Relaxed structures: Hf5ZrC6

One point defect at a time was put into Hf5ZrC6: C vacancy (site 1 of 3); Hf vacancy (site 1 of 3); H interstitial. The perfect cell has 36 atoms. Its lattice was held, and the atoms relaxed.

Hf5ZrC6 (P-3m1), relaxed in r2SCAN (VASP):
{"group": "P-3m1", "cell": {"a": 3.284, "c": 16.118}, "sites": [["C", "2c", 0, 0, 0.2511], ["C", "2d", "1/3", "2/3", 0.417], ["C", "2d", "1/3", "2/3", 0.9145], ["Hf", "1b", 0, 0, 0.5], ["Hf", "2d", "1/3", "2/3", 0.168], ["Hf", "2d", "1/3", "2/3", 0.666], ["Zr", "1a", 0, 0, 0]]}

Hf5ZrC6 (P-3m1), relaxed in PBEsol (VASP):
{"group": "P-3m1", "cell": {"a": 3.264, "c": 15.993}, "sites": [["C", "2c", 0, 0, 0.251], ["C", "2d", "1/3", "2/3", 0.417], ["C", "2d", "1/3", "2/3", 0.9148], ["Hf", "1b", 0, 0, 0.5], ["Hf", "2d", "1/3", "2/3", 0.1679], ["Hf", "2d", "1/3", "2/3", 0.6661], ["Zr", "1a", 0, 0, 0]]}

A neutral C vacancy (site 1 of 3) in Hf5ZrC6 (P-3m1), 36-atom cell, relaxed in r2SCAN (VASP):
{"group": "P31m", "cell": {"a": 5.688, "c": 16.118}, "sites": [["C", "1a", 0, 0, 0.5829], ["C", "2b", "1/3", "2/3", 0.0855], ["C", "2b", "1/3", "2/3", 0.583], ["C", "3c", 0, 0.3336, 0.7494], ["C", "3c", 0, 0.3339, 0.2493], ["C", "3c", 0, 0.6649, 0.9162], ["C", "3c", 0, 0.6662, 0.4165], ["Hf", "1a", 0, 0, 0.3346], ["Hf", "1a", 0, 0, 0.8311], ["Hf", "2b", "1/3", "2/3", 0.3373], ["Hf", "2b", "1/3", "2/3", 0.829], ["Hf", "3c", 0, 0.333, 0.5009], ["Hf", "3c", 0, 0.6508, 0.1718], ["Hf", "3c", 0, 0.6668, 0.6654], ["Zr", "3c", 0, 0.3478, 0.9961]]}

A neutral C vacancy (site 1 of 3) in Hf5ZrC6 (P-3m1), 36-atom cell, relaxed in PBEsol (VASP):
{"group": "P31m", "cell": {"a": 5.654, "c": 15.993}, "sites": [["C", "1a", 0, 0, 0.417], ["C", "2b", "1/3", "2/3", 0.4169], ["C", "2b", "1/3", "2/3", 0.9148], ["C", "3c", 0, 0.3336, 0.2506], ["C", "3c", 0, 0.3344, 0.7507], ["C", "3c", 0, 0.6646, 0.0837], ["C", "3c", 0, 0.6662, 0.5834], ["Hf", "1a", 0, 0, 0.1686], ["Hf", "1a", 0, 0, 0.6655], ["Hf", "2b", "1/3", "2/3", 0.1706], ["Hf", "2b", "1/3", "2/3", 0.6631], ["Hf", "3c", 0, 0.333, 0.4993], ["Hf", "3c", 0, 0.6521, 0.8287], ["Hf", "3c", 0, 0.6669, 0.3345], ["Zr", "3c", 0, 0.3469, 0.0036]]}

A neutral Hf vacancy (site 1 of 3) in Hf5ZrC6 (P-3m1), 36-atom cell, relaxed in r2SCAN (VASP):
{"group": "P31m", "cell": {"a": 5.688, "c": 16.118}, "sites": [["C", "1a", 0, 0, 0.4148], ["C", "1a", 0, 0, 0.9164], ["C", "2b", "1/3", "2/3", 0.4183], ["C", "2b", "1/3", "2/3", 0.9134], ["C", "3c", 0, 0.3334, 0.5828], ["C", "3c", 0, 0.3552, 0.082], ["C", "3c", 0, 0.6466, 0.2546], ["C", "3c", 0, 0.6664, 0.749], ["Hf", "1a", 0, 0, 0.6659], ["Hf", "2b", "1/3", "2/3", 0.1683], ["Hf", "2b", "1/3", "2/3", 0.666], ["Hf", "3c", 0, 0.3279, 0.3313], ["Hf", "3c", 0, 0.3362, 0.8327], ["Hf", "3c", 0, 0.6634, 0.4992], ["Zr", "3c", 0, 0.671, 0.0027]]}

A neutral Hf vacancy (site 1 of 3) in Hf5ZrC6 (P-3m1), 36-atom cell, relaxed in PBEsol (VASP):
{"group": "P31m", "cell": {"a": 5.654, "c": 15.993}, "sites": [["C", "1a", 0, 0, 0.0832], ["C", "1a", 0, 0, 0.5853], ["C", "2b", "1/3", "2/3", 0.0858], ["C", "2b", "1/3", "2/3", 0.5823], ["C", "3c", 0, 0.3334, 0.4172], ["C", "3c", 0, 0.3528, 0.9177], ["C", "3c", 0, 0.6488, 0.7461], ["C", "3c", 0, 0.6664, 0.2508], ["Hf", "1a", 0, 0, 0.334], ["Hf", "2b", "1/3", "2/3", 0.3339], ["Hf", "2b", "1/3", "2/3", 0.8319], ["Hf", "3c", 0, 0.3285, 0.6683], ["Hf", "3c", 0, 0.3359, 0.1673], ["Hf", "3c", 0, 0.6638, 0.5006], ["Zr", "3c", 0, 0.6705, 0.9978]]}

A neutral H interstitial in Hf5ZrC6 (P-3m1), 36-atom cell, relaxed in r2SCAN (VASP):
37
Lattice="4.926 -2.844 0 0 -5.688 0 0 0 -16.1179" pbc="T T T"
H 1.647 -5.77 -15.105
C 0.009 -1.906 -14.758
C 3.284 -1.906 -14.758
C 1.647 -4.697 -14.739
Hf 4.912 -6.652 -13.404
Hf 3.307 -3.808 -13.404
Hf 1.647 -1.009 -13.339
C 3.285 -5.708 -12.079
C 1.647 -2.868 -12.081
C 0.008 -0.019 -12.079
Hf 1.647 -4.756 -10.725
Hf 0 -1.915 -10.72
Hf 3.293 -1.915 -10.72
C 0.004 -3.806 -9.409
C 3.289 -3.806 -9.409
C 1.647 -0.963 -9.405
Hf 3.287 -5.699 -8.065
Hf 1.647 -2.854 -8.065
Hf 0.006 -0.011 -8.065
C 1.647 -4.747 -6.737
C 0.005 -1.903 -6.738
C 3.289 -1.903 -6.738
Hf 0.004 -3.797 -5.41
Hf 3.289 -3.797 -5.41
Hf 1.647 -0.951 -5.41
C 0.003 -5.688 -4.069
C 3.29 -5.688 -4.069
C 1.647 -2.843 -4.067
Hf 3.284 -7.58 -2.757
Hf 0.009 -1.892 -2.757
Hf 1.647 -4.739 -2.748
C 1.647 -6.624 -1.401
C 0.005 -3.787 -1.405
C 3.288 -3.787 -1.405
Zr 3.344 -5.684 -0.074
Zr 4.875 -2.84 -0.074
Zr 1.647 -2.821 -0.039

A neutral H interstitial in Hf5ZrC6 (P-3m1), 36-atom cell, relaxed in PBEsol (VASP):
37
Lattice="4.8964 -2.8269 0 0 -5.6538 0 0 0 -15.9925" pbc="T T T"
H 1.637 -5.772 -15.011
C 1.637 -4.677 -14.63
C 0.01 -1.892 -14.646
C 3.263 -1.892 -14.646
Hf 4.886 -6.611 -13.303
Hf 3.284 -3.784 -13.303
Hf 1.637 -0.996 -13.241
C 3.267 -5.67 -11.983
C 1.637 -2.851 -11.985
C 0.007 -0.017 -11.983
Hf 1.637 -4.727 -10.643
Hf 0.001 -1.902 -10.64
Hf 3.272 -1.902 -10.64
C 0.004 -3.782 -9.334
C 3.27 -3.782 -9.334
C 1.637 -0.956 -9.331
Hf 3.268 -5.664 -8.003
Hf 1.637 -2.836 -8.003
Hf 0.005 -0.01 -8.003
C 1.637 -4.718 -6.684
C 0.004 -1.891 -6.684
C 3.269 -1.891 -6.684
Hf 0.004 -3.773 -5.365
Hf 3.269 -3.773 -5.365
Hf 1.637 -0.944 -5.365
C 0.003 -5.653 -4.036
C 3.27 -5.653 -4.036
C 1.637 -2.826 -4.035
Hf 3.265 -7.534 -2.73
Hf 1.637 -4.71 -2.723
Hf 0.009 -1.88 -2.73
C 1.637 -6.584 -1.386
C 0.007 -3.763 -1.393
C 3.266 -3.763 -1.393
Zr 3.323 -5.648 -0.069
Zr 4.847 -2.821 -0.069
Zr 1.637 -2.808 -0.037
